Relaxed structures: LiNbO3

Hydrostatic pressure was applied to LiNbO3. The atoms and the lattice relaxed at each pressure.

LiNbO3 (R3c), at 4 GPa, relaxed in PBEsol (VASP):
{"group": "R3c", "cell": {"a": 5.073, "c": 13.697}, "sites": [["Li", "6a", 0, 0, 0.2825], ["Nb", "6a", 0, 0, 0.4989], ["O", "18b", 0.0417, 0.346, 0.0635]]}

LiNbO3 (R3c), at 4 GPa, relaxed in PBE (GPAW):
{"group": "R3c", "cell": {"a": 5.13, "c": 13.859}, "sites": [["Li", "6a", 0, 0, 0.2823], ["Nb", "6a", 0, 0, 0.0005], ["O", "18b", 0.0444, 0.3432, 0.063]]}

LiNbO3 (R3c), at 4 GPa, relaxed in LAK (VASP):
{"group": "R3c", "cell": {"a": 5.133, "c": 14.0}, "sites": [["Li", "6a", 0, 0, 0.2167], ["Nb", "6a", 0, 0, 0.4991], ["O", "18b", 0.0133, 0.3697, 0.2708]]}

LiNbO3 (R3c), at 8 GPa, relaxed in PBEsol (VASP):
{"group": "R3c", "cell": {"a": 5.023, "c": 13.588}, "sites": [["Li", "6a", 0, 0, 0.2165], ["Nb", "6a", 0, 0, 0.0012], ["O", "18b", 0.0144, 0.3709, 0.2701]]}

LiNbO3 (R3c), at 8 GPa, relaxed in PBE (GPAW):
{"group": "R3c", "cell": {"a": 5.077, "c": 13.739}, "sites": [["Li", "6a", 0, 0, 0.2831], ["Nb", "6a", 0, 0, 0.0003], ["O", "18b", 0.0404, 0.3451, 0.0628]]}

LiNbO3 (R3c), at 8 GPa, relaxed in LAK (VASP):
{"group": "R3c", "cell": {"a": 5.081, "c": 13.885}, "sites": [["Li", "6a", 0, 0, 0.2843], ["Nb", "6a", 0, 0, 0.0007], ["O", "18b", 0.0327, 0.3487, 0.0623]]}

LiNbO3 (R3c), at 16 GPa, relaxed in PBEsol (VASP):
{"group": "R3c", "cell": {"a": 4.938, "c": 13.394}, "sites": [["Li", "6a", 0, 0, 0.2143], ["Nb", "6a", 0, 0, 0.001], ["O", "18b", 0.0128, 0.3152, 0.6043]]}

LiNbO3 (R3c), at 16 GPa, relaxed in PBE (GPAW):
{"group": "R3c", "cell": {"a": 4.989, "c": 13.53}, "sites": [["Li", "6a", 0, 0, 0.215], ["Nb", "6a", 0, 0, 0.4998], ["O", "18b", 0.0153, 0.3673, 0.2711]]}

LiNbO3 (R3c), at 16 GPa, relaxed in LAK (VASP):
{"group": "R3c", "cell": {"a": 4.997, "c": 13.673}, "sites": [["Li", "6a", 0, 0, 0.2137], ["Nb", "6a", 0, 0, 0.4991], ["O", "18b", 0.0077, 0.314, 0.6051]]}
